Tetragonal CaPdCuGa2 from first principles

The starting structure is a calculated one from the Alexandria database (agm005021177).

How was it computed?
We optimised the atoms and lattice with plane-wave r2SCAN in our DFT code, keeping the symmetry. We then ran the hybrid HISS (our DFT code) on the result. For comparison we relaxed it with PBEsol (GPAW) and the machine-learned potential PET-MAD-S 1.6.

Computing times, on virtual CPUs of a shared AMD EPYC server
Method | k-points | One run
r2SCAN (our DFT code) | 9×9×9 | 70 s on 1 CPU
r2SCAN (VASP) | 9×9×9 | not given
PBEsol (GPAW) | 9×9×9 | not given
r2SCAN-L (VASP) | 9×9×9 | not given
r2SCAN+SOC (our DFT code) | 9×9×9 | 1.7 min on 1 CPU
HSE06 (our DFT code) | 9×9×9 | 50 s on 8 CPUs
HISS (our DFT code) | 9×9×9 | 55 s on 8 CPUs
PET-MAD-S 1.6 | n/a | under 1 s on 1 CPU
One run is the wall time to compute the 5-atom cell from scratch, at fixed geometry with those k-points, plus any analysis of its bands, orbitals and charges, which differs between methods.

HISS tends to make a metal's bands too wide and its moments too large, so a GGA is often nearer to measurement. HISS is a doubly range-separated hybrid on PBE, with exact exchange only at middle range. The density of states is a broadened average over interpolated bands, and can be 20% or more from the value at the Fermi level itself.

Where are the atoms?
data_CaPdCuGa2
_symmetry_space_group_name_H-M 'I-4m2'
_symmetry_Int_Tables_number 119
_cell_length_a 4.298
_cell_length_b 4.298
_cell_length_c 9.958
_cell_angle_alpha 90
_cell_angle_beta 90
_cell_angle_gamma 90
loop_
_atom_site_label
_atom_site_fract_x
_atom_site_fract_y
_atom_site_fract_z
Ca1 0 0 0
Cu1 0.5 0 0.25
Ga1 0 0 0.372
Pd1 0 0.5 0.25

What does the calculation predict?
Property | r2SCAN | PBEsol | PET-MAD-S 1.6 | HISS
Formation energy (eV/atom) | −0.532 | −0.503 | −0.543 | n/a
Volume per atom (Å³) | 18.40 | 18.23 | 18.23 | n/a
Bulk modulus (GPa) | n/a | 77 | 81 | n/a
Density of states at E_F (states/eV per atom) | 0.42 | 0.46 | n/a | 0.34
Shear modulus (GPa) | n/a | 15 | 20 | n/a
Debye temperature from elasticity (K) | n/a | 194 | 228 | n/a
Highest phonon at Γ (cm⁻¹) | n/a | 230 | 226 | n/a

It has no band gap in r2SCAN. It has none in HSE06 or HISS either.

What is known of its stability?
At 0 K, PBEsol finds no imaginary vibration at the zone centre.